Relaxed structures: Zr2Ti2NbN5

One point defect at a time was put into Zr2Ti2NbN5: Nb-on-Ti antisite (site 2 of 2); Zr vacancy (site 2 of 2); Zr-on-Nb antisite. The perfect cell has 40 atoms. Its lattice was held, and the atoms relaxed.

Zr2Ti2NbN5 (R3m), relaxed in r2SCAN:
{"group": "R3m", "cell": {"a": 3.118, "c": 38.337}, "sites": [["N", "3a", 0, 0, 0.199], ["N", "3a", 0, 0, 0.4034], ["N", "3a", 0, 0, 0.5943], ["N", "3a", 0, 0, 0.8043], ["N", "3a", 0, 0, 0.9992], ["Nb", "3a", 0, 0, 0.1035], ["Ti", "3a", 0, 0, 0.5011], ["Ti", "3a", 0, 0, 0.8971], ["Zr", "3a", 0, 0, 0.2967], ["Zr", "3a", 0, 0, 0.7013]]}

Zr2Ti2NbN5 (R3m), relaxed in PBEsol:
{"group": "R3m", "cell": {"a": 3.096, "c": 38.067}, "sites": [["N", "3a", 0, 0, 0.1989], ["N", "3a", 0, 0, 0.4037], ["N", "3a", 0, 0, 0.5942], ["N", "3a", 0, 0, 0.8042], ["N", "3a", 0, 0, 0.9992], ["Nb", "3a", 0, 0, 0.1036], ["Ti", "3a", 0, 0, 0.5012], ["Ti", "3a", 0, 0, 0.897], ["Zr", "3a", 0, 0, 0.2967], ["Zr", "3a", 0, 0, 0.7013]]}

Zr2Ti2NbN5 (R3m), relaxed in r2SCAN+SOC:
{"group": "R3m", "cell": {"a": 3.118, "c": 38.338}, "sites": [["N", "3a", 0, 0, 0.199], ["N", "3a", 0, 0, 0.4034], ["N", "3a", 0, 0, 0.5943], ["N", "3a", 0, 0, 0.8043], ["N", "3a", 0, 0, 0.9992], ["Nb", "3a", 0, 0, 0.1035], ["Ti", "3a", 0, 0, 0.5011], ["Ti", "3a", 0, 0, 0.8971], ["Zr", "3a", 0, 0, 0.2967], ["Zr", "3a", 0, 0, 0.7013]]}

A neutral Nb-on-Ti antisite (site 2 of 2) in Zr2Ti2NbN5 (R3m), 40-atom cell, relaxed in r2SCAN (doubtful: the cells may differ in a second way, such as a distortion that only some of them made, so their differences needn't come from the stated change):
{"group": "R3m", "cell": {"a": 6.236, "c": 38.337}, "sites": [["N", "3a", 0, 0, 0.0952], ["N", "3a", 0, 0, 0.3014], ["N", "3a", 0, 0, 0.5006], ["N", "3a", 0, 0, 0.6931], ["N", "3a", 0, 0, 0.9057], ["N", "9b", 0.0022, 0.5011, 0.0974], ["N", "9b", 0.0044, 0.5022, 0.6968], ["N", "9b", 0.0062, 0.5031, 0.9052], ["N", "9b", 0.167, 0.3341, 0.834], ["N", "9b", 0.1705, 0.341, 0.6348], ["Nb", "3a", 0, 0, 0.3963], ["Nb", "3a", 0, 0, 0.6032], ["Nb", "9b", 0.0237, 0.5118, 0.3965], ["Ti", "3a", 0, 0, 0.9988], ["Ti", "9b", 0.0017, 0.5009, 0.9989], ["Ti", "9b", 0.1667, 0.3334, 0.936], ["Zr", "3a", 0, 0, 0.203], ["Zr", "3a", 0, 0, 0.7991], ["Zr", "9b", 0.1667, 0.3335, 0.132], ["Zr", "9b", 0.1668, 0.3335, 0.5364]]}

A neutral Nb-on-Ti antisite (site 2 of 2) in Zr2Ti2NbN5 (R3m), 40-atom cell, relaxed in r2SCAN+SOC (doubtful: the cells may differ in a second way, such as a distortion that only some of them made, so their differences needn't come from the stated change):
{"group": "R3m", "cell": {"a": 6.236, "c": 38.338}, "sites": [["N", "3a", 0, 0, 0.0951], ["N", "3a", 0, 0, 0.3014], ["N", "3a", 0, 0, 0.5006], ["N", "3a", 0, 0, 0.6931], ["N", "3a", 0, 0, 0.9057], ["N", "9b", 0.0022, 0.5011, 0.0974], ["N", "9b", 0.0042, 0.5021, 0.6968], ["N", "9b", 0.0062, 0.5031, 0.9052], ["N", "9b", 0.167, 0.3341, 0.834], ["N", "9b", 0.1706, 0.3411, 0.6348], ["Nb", "3a", 0, 0, 0.3963], ["Nb", "3a", 0, 0, 0.6032], ["Nb", "9b", 0.0236, 0.5118, 0.3965], ["Ti", "3a", 0, 0, 0.9988], ["Ti", "9b", 0.0016, 0.5008, 0.9989], ["Ti", "9b", 0.1668, 0.3335, 0.9361], ["Zr", "3a", 0, 0, 0.203], ["Zr", "3a", 0, 0, 0.7991], ["Zr", "9b", 0.1667, 0.3335, 0.132], ["Zr", "9b", 0.1667, 0.3335, 0.5364]]}

A neutral Zr vacancy (site 2 of 2) in Zr2Ti2NbN5 (R3m), 40-atom cell, relaxed in r2SCAN (doubtful: the cells may differ in a second way, such as a distortion that only some of them made, so their differences needn't come from the stated change):
{"group": "R3m", "cell": {"a": 6.236, "c": 38.337}, "sites": [["N", "3a", 0, 0, 0.0014], ["N", "3a", 0, 0, 0.1932], ["N", "3a", 0, 0, 0.4051], ["N", "3a", 0, 0, 0.5961], ["N", "3a", 0, 0, 0.8009], ["N", "9b", 0.0055, 0.5028, 0.1965], ["N", "9b", 0.0084, 0.5042, 0.5981], ["N", "9b", 0.0116, 0.5058, 0.9995], ["N", "9b", 0.1682, 0.3364, 0.1339], ["N", "9b", 0.1712, 0.3423, 0.7392], ["Nb", "3a", 0, 0, 0.8961], ["Nb", "9b", 0.0226, 0.5113, 0.8968], ["Ti", "3a", 0, 0, 0.1055], ["Ti", "3a", 0, 0, 0.4979], ["Ti", "9b", 0.0033, 0.5016, 0.4989], ["Ti", "9b", 0.1729, 0.3458, 0.4342], ["Zr", "3a", 0, 0, 0.2971], ["Zr", "9b", 0.0005, 0.5002, 0.7035], ["Zr", "9b", 0.004, 0.502, 0.3005]]}

A neutral Zr vacancy (site 2 of 2) in Zr2Ti2NbN5 (R3m), 40-atom cell, relaxed in PBEsol (doubtful: the cells may differ in a second way, such as a distortion that only some of them made, so their differences needn't come from the stated change):
{"group": "R3m", "cell": {"a": 6.191, "c": 38.067}, "sites": [["N", "3a", 0, 0, 0.0014], ["N", "3a", 0, 0, 0.1943], ["N", "3a", 0, 0, 0.4054], ["N", "3a", 0, 0, 0.5958], ["N", "3a", 0, 0, 0.8009], ["N", "9b", 0.0043, 0.5022, 0.1964], ["N", "9b", 0.0076, 0.5038, 0.5975], ["N", "9b", 0.0107, 0.5053, 0.9997], ["N", "9b", 0.168, 0.3359, 0.1341], ["N", "9b", 0.1705, 0.3409, 0.7392], ["Nb", "3a", 0, 0, 0.8965], ["Nb", "9b", 0.0149, 0.5074, 0.8968], ["Ti", "3a", 0, 0, 0.1053], ["Ti", "3a", 0, 0, 0.4978], ["Ti", "9b", 0.0021, 0.501, 0.499], ["Ti", "9b", 0.1723, 0.3445, 0.4344], ["Zr", "3a", 0, 0, 0.297], ["Zr", "9b", 0.0002, 0.5001, 0.7034], ["Zr", "9b", 0.0037, 0.5019, 0.3003]]}

A neutral Zr vacancy (site 2 of 2) in Zr2Ti2NbN5 (R3m), 40-atom cell, relaxed in r2SCAN+SOC (doubtful: the cells may differ in a second way, such as a distortion that only some of them made, so their differences needn't come from the stated change):
{"group": "R3m", "cell": {"a": 6.236, "c": 38.338}, "sites": [["N", "3a", 0, 0, 0.0014], ["N", "3a", 0, 0, 0.1932], ["N", "3a", 0, 0, 0.4051], ["N", "3a", 0, 0, 0.5961], ["N", "3a", 0, 0, 0.8009], ["N", "9b", 0.0056, 0.5028, 0.1965], ["N", "9b", 0.0084, 0.5042, 0.5981], ["N", "9b", 0.0116, 0.5058, 0.9995], ["N", "9b", 0.1682, 0.3364, 0.1339], ["N", "9b", 0.1712, 0.3424, 0.7392], ["Nb", "3a", 0, 0, 0.8961], ["Nb", "9b", 0.0226, 0.5113, 0.8968], ["Ti", "3a", 0, 0, 0.1055], ["Ti", "3a", 0, 0, 0.4979], ["Ti", "9b", 0.0033, 0.5017, 0.4989], ["Ti", "9b", 0.1729, 0.3458, 0.4342], ["Zr", "3a", 0, 0, 0.2971], ["Zr", "9b", 0.0005, 0.5002, 0.7035], ["Zr", "9b", 0.004, 0.502, 0.3005]]}

A neutral Zr-on-Nb antisite in Zr2Ti2NbN5 (R3m), 40-atom cell, relaxed in r2SCAN (doubtful: the cells may differ in a second way, such as a distortion that only some of them made, so their differences needn't come from the stated change):
{"group": "R3m", "cell": {"a": 6.236, "c": 38.337}, "sites": [["N", "3a", 0, 0, 0.0011], ["N", "3a", 0, 0, 0.1931], ["N", "3a", 0, 0, 0.4057], ["N", "3a", 0, 0, 0.5952], ["N", "3a", 0, 0, 0.8011], ["N", "9b", 0.0001, 0.5001, 0.4055], ["N", "9b", 0.0031, 0.5016, 0.598], ["N", "9b", 0.0064, 0.5032, 0.1961], ["N", "9b", 0.1671, 0.3341, 0.3345], ["N", "9b", 0.1673, 0.3345, 0.1339], ["Nb", "9b", 0.0228, 0.5114, 0.8967], ["Ti", "3a", 0, 0, 0.1028], ["Ti", "3a", 0, 0, 0.4997], ["Ti", "9b", 0.1669, 0.3338, 0.4362], ["Ti", "9b", 0.1687, 0.3374, 0.8309], ["Zr", "3a", 0, 0, 0.299], ["Zr", "3a", 0, 0, 0.7035], ["Zr", "3a", 0, 0, 0.8957], ["Zr", "9b", 0.0001, 0.5, 0.7034], ["Zr", "9b", 0.0009, 0.5005, 0.2992]]}

A neutral Zr-on-Nb antisite in Zr2Ti2NbN5 (R3m), 40-atom cell, relaxed in PBEsol (doubtful: the cells may differ in a second way, such as a distortion that only some of them made, so their differences needn't come from the stated change):
{"group": "R3m", "cell": {"a": 6.191, "c": 38.067}, "sites": [["N", "3a", 0, 0, 0.0011], ["N", "3a", 0, 0, 0.1942], ["N", "3a", 0, 0, 0.4059], ["N", "3a", 0, 0, 0.5951], ["N", "3a", 0, 0, 0.8011], ["N", "9b", 0.0001, 0.5, 0.4057], ["N", "9b", 0.0006, 0.5003, 0.5974], ["N", "9b", 0.0059, 0.5029, 0.1958], ["N", "9b", 0.1669, 0.3338, 0.3345], ["N", "9b", 0.167, 0.334, 0.134], ["Nb", "9b", 0.0142, 0.5071, 0.8966], ["Ti", "3a", 0, 0, 0.1028], ["Ti", "3a", 0, 0, 0.4993], ["Ti", "9b", 0.167, 0.334, 0.4363], ["Ti", "9b", 0.1687, 0.3375, 0.8313], ["Zr", "3a", 0, 0, 0.2989], ["Zr", "3a", 0, 0, 0.7034], ["Zr", "3a", 0, 0, 0.8959], ["Zr", "9b", 0.0001, 0.5001, 0.7034], ["Zr", "9b", 0.0009, 0.5004, 0.2991]]}

A neutral Zr-on-Nb antisite in Zr2Ti2NbN5 (R3m), 40-atom cell, relaxed in r2SCAN+SOC (doubtful: the cells may differ in a second way, such as a distortion that only some of them made, so their differences needn't come from the stated change):
{"group": "R3m", "cell": {"a": 6.236, "c": 38.338}, "sites": [["N", "3a", 0, 0, 0.0011], ["N", "3a", 0, 0, 0.1931], ["N", "3a", 0, 0, 0.4057], ["N", "3a", 0, 0, 0.5952], ["N", "3a", 0, 0, 0.8011], ["N", "9b", 0.0001, 0.5, 0.4055], ["N", "9b", 0.0031, 0.5016, 0.598], ["N", "9b", 0.0064, 0.5032, 0.1961], ["N", "9b", 0.167, 0.3341, 0.3345], ["N", "9b", 0.1673, 0.3345, 0.1339], ["Nb", "9b", 0.0228, 0.5114, 0.8966], ["Ti", "3a", 0, 0, 0.1028], ["Ti", "3a", 0, 0, 0.4997], ["Ti", "9b", 0.1669, 0.3338, 0.4362], ["Ti", "9b", 0.1687, 0.3373, 0.8309], ["Zr", "3a", 0, 0, 0.2989], ["Zr", "3a", 0, 0, 0.7035], ["Zr", "3a", 0, 0, 0.8957], ["Zr", "9b", 0.0001, 0.5, 0.7034], ["Zr", "9b", 0.001, 0.5005, 0.2992]]}
